Relaxed structures: Zn2Ge2P3Sb

A uniaxial stress strained Zn2Ge2P3Sb along [010]. Positive strain is tensile. Indices refer to the conventional cell of the ordered crystal (C2). The atoms and the rest of the lattice relaxed, so that the only stress is the imposed one.

Zn2Ge2P3Sb (C2), -1.2% uniaxial strain along [010], relaxed in HSE06:
{"group": "C2", "cell": {"a": 12.41, "b": 5.552, "c": 5.683, "beta": 116.47}, "sites": [["Ge", "4c", 0.1295, 0.5249, 0.3947], ["P", "2b", 0, 0.7581, 0.5], ["P", "4c", 0.2498, 0.7619, 0.261], ["Sb", "2a", 0, 0.2531, 0], ["Zn", "4c", 0.1351, 0.988, 0.8632]]}

Zn2Ge2P3Sb (C2), -1.2% uniaxial strain along [010], relaxed in PBEsol:
{"group": "C2", "cell": {"a": 12.365, "b": 5.505, "c": 5.628, "beta": 116.43}, "sites": [["Ge", "4c", 0.1292, 0.5258, 0.3946], ["P", "2b", 0, 0.7642, 0.5], ["P", "4c", 0.2498, 0.7619, 0.2555], ["Sb", "2a", 0, 0.2469, 0], ["Zn", "4c", 0.136, 0.9872, 0.8627]]}

Zn2Ge2P3Sb (C2), -1.2% uniaxial strain along [010], relaxed in r2SCAN:
{"group": "C2", "cell": {"a": 12.403, "b": 5.531, "c": 5.653, "beta": 116.46}, "sites": [["Ge", "4c", 0.1295, 0.5254, 0.3948], ["P", "2b", 0, 0.7611, 0.5], ["P", "4c", 0.2498, 0.7616, 0.2576], ["Sb", "2a", 0, 0.25, 0], ["Zn", "4c", 0.1353, 0.9879, 0.8629]]}

Zn2Ge2P3Sb (C2), -2.4% uniaxial strain along [010], relaxed in HSE06:
{"group": "C2", "cell": {"a": 12.457, "b": 5.485, "c": 5.703, "beta": 116.44}, "sites": [["Ge", "4c", 0.1293, 0.5248, 0.3946], ["P", "2b", 0, 0.7595, 0.5], ["P", "4c", 0.2496, 0.762, 0.2613], ["Sb", "2a", 0, 0.2519, 0], ["Zn", "4c", 0.1355, 0.9879, 0.8636]]}

Zn2Ge2P3Sb (C2), -2.4% uniaxial strain along [010], relaxed in PBEsol:
{"group": "C2", "cell": {"a": 12.414, "b": 5.438, "c": 5.65, "beta": 116.41}, "sites": [["Ge", "4c", 0.129, 0.5257, 0.3945], ["P", "2b", 0, 0.7653, 0.5], ["P", "4c", 0.2496, 0.7621, 0.2557], ["Sb", "2a", 0, 0.2456, 0], ["Zn", "4c", 0.1364, 0.9872, 0.863]]}

Zn2Ge2P3Sb (C2), -2.4% uniaxial strain along [010], relaxed in r2SCAN:
{"group": "C2", "cell": {"a": 12.45, "b": 5.464, "c": 5.674, "beta": 116.44}, "sites": [["Ge", "4c", 0.1292, 0.5254, 0.3947], ["P", "2b", 0, 0.7622, 0.5], ["P", "4c", 0.2497, 0.7618, 0.2578], ["Sb", "2a", 0, 0.2487, 0], ["Zn", "4c", 0.1356, 0.9878, 0.8631]]}

Zn2Ge2P3Sb (C2), -3.6% uniaxial strain along [010], relaxed in HSE06:
{"group": "C2", "cell": {"a": 12.505, "b": 5.417, "c": 5.725, "beta": 116.4}, "sites": [["Ge", "4c", 0.129, 0.5248, 0.3945], ["P", "2b", 0, 0.7608, 0.5], ["P", "4c", 0.2495, 0.7621, 0.2616], ["Sb", "2a", 0, 0.2506, 0], ["Zn", "4c", 0.136, 0.9878, 0.864]]}

Zn2Ge2P3Sb (C2), -3.6% uniaxial strain along [010], relaxed in PBEsol:
{"group": "C2", "cell": {"a": 12.465, "b": 5.371, "c": 5.673, "beta": 116.39}, "sites": [["Ge", "4c", 0.1288, 0.5256, 0.3944], ["P", "2b", 0, 0.7666, 0.5], ["P", "4c", 0.2494, 0.7623, 0.2561], ["Sb", "2a", 0, 0.2442, 0], ["Zn", "4c", 0.1368, 0.9871, 0.8632]]}

Zn2Ge2P3Sb (C2), -3.6% uniaxial strain along [010], relaxed in r2SCAN:
{"group": "C2", "cell": {"a": 12.499, "b": 5.397, "c": 5.696, "beta": 116.42}, "sites": [["Ge", "4c", 0.129, 0.5253, 0.3945], ["P", "2b", 0, 0.7634, 0.5], ["P", "4c", 0.2495, 0.762, 0.2581], ["Sb", "2a", 0, 0.2474, 0], ["Zn", "4c", 0.136, 0.9878, 0.8633]]}

Zn2Ge2P3Sb (C2), -3.6% uniaxial strain along [010], other dimensions held, relaxed in HSE06:
{"group": "C2", "cell": {"a": 12.366, "b": 5.417, "c": 5.664, "beta": 116.5}, "sites": [["Ge", "4c", 0.129, 0.5251, 0.3945], ["P", "2b", 0, 0.7609, 0.5], ["P", "4c", 0.2496, 0.7622, 0.2609], ["Sb", "2a", 0, 0.2502, 0], ["Zn", "4c", 0.1362, 0.9876, 0.864]]}

Zn2Ge2P3Sb (C2), -3.6% uniaxial strain along [010], other dimensions held, relaxed in PBEsol:
{"group": "C2", "cell": {"a": 12.318, "b": 5.371, "c": 5.608, "beta": 116.45}, "sites": [["Ge", "4c", 0.1288, 0.5259, 0.3943], ["P", "2b", 0, 0.7665, 0.5], ["P", "4c", 0.2495, 0.7624, 0.2556], ["Sb", "2a", 0, 0.244, 0], ["Zn", "4c", 0.137, 0.9869, 0.8632]]}

Zn2Ge2P3Sb (C2), -3.6% uniaxial strain along [010], other dimensions held, relaxed in r2SCAN:
{"group": "C2", "cell": {"a": 12.358, "b": 5.397, "c": 5.634, "beta": 116.48}, "sites": [["Ge", "4c", 0.1291, 0.5256, 0.3946], ["P", "2b", 0, 0.7635, 0.5], ["P", "4c", 0.2496, 0.7619, 0.2575], ["Sb", "2a", 0, 0.2473, 0], ["Zn", "4c", 0.1362, 0.9875, 0.8634]]}
